Computed properties of GeSn3S5Te3 (P3m1)

GeSn3S5Te3 was modelled from ZrSn3S5Te3 (P3m1; itself made from SnS2 by substitution) by replacing Zr by Ge.

How was it computed?
We optimised the atoms and lattice with plane-wave r2SCAN+D3(BJ) in VASP, keeping the symmetry. We then ran the hybrid HSE06+D3(BJ) (VASP) on the result. For comparison we relaxed it with rev-vdW-DF2 (VASP).

Computing times, on virtual CPUs of a shared Intel Xeon server
Method | k-points | One run
r2SCAN+D3(BJ) (VASP) | 10×10×2 | not given
r2SCAN+D3(BJ) (GPAW) | 10×10×2 | 16 min on 8 CPUs
rev-vdW-DF2 (VASP) | 10×10×2 | not given
mBEEF (VASP) | 10×10×2 | not given
HSE06+D3(BJ) (VASP) | 10×10×2 | not given
One run is the wall time to compute the 12-atom cell from scratch, at fixed geometry with those k-points, plus any analysis of its bands, orbitals and charges, which differs between methods. HSE06+D3(BJ) (VASP) takes its exact exchange from every second k-point along each axis.

The formation energy's elemental references include the S8 molecule. HSE06+D3(BJ) tends to make a metal's bands too wide and its moments too large, so a GGA is often nearer to measurement. The density of states is a broadened average over interpolated bands, and can be 20% or more from the value at the Fermi level itself.

Where are the atoms?
The crystal is trigonal (P3m1). Its primitive cell in fractional coordinates:
a, b, c = 3.742, 3.742, 25.217 Å; α, β, γ = 90°, 90°, 120°
S 0.3333 0.6667 0.9907
S 0.3333 0.6667 0.2503
S 0 0 0.8738
S 0.3333 0.6667 0.5069
S 0.3333 0.6667 0.7599
Ge 0 0 0.5592
Sn 0.6667 0.3333 0.3081
Sn 0 0 0.0477
Sn 0.6667 0.3333 0.8171
Te 0 0 0.3838
Te 0.6667 0.3333 0.1236
Te 0.6667 0.3333 0.629

What does the calculation predict?
Method | Formation energy (eV/atom) | Volume per atom (Å³) | Density of states within 0.4 eV of E_F (states/eV per atom)
r2SCAN+D3(BJ) | −0.264 | 25.49 | 0.30
HSE06+D3(BJ) | n/a | n/a | 0.22
rev-vdW-DF2 | −0.239 | 25.54 | 0.44

It has no band gap in r2SCAN+D3(BJ), and the states at the Fermi level are mainly Te p and S p. It has none in HSE06+D3(BJ) either.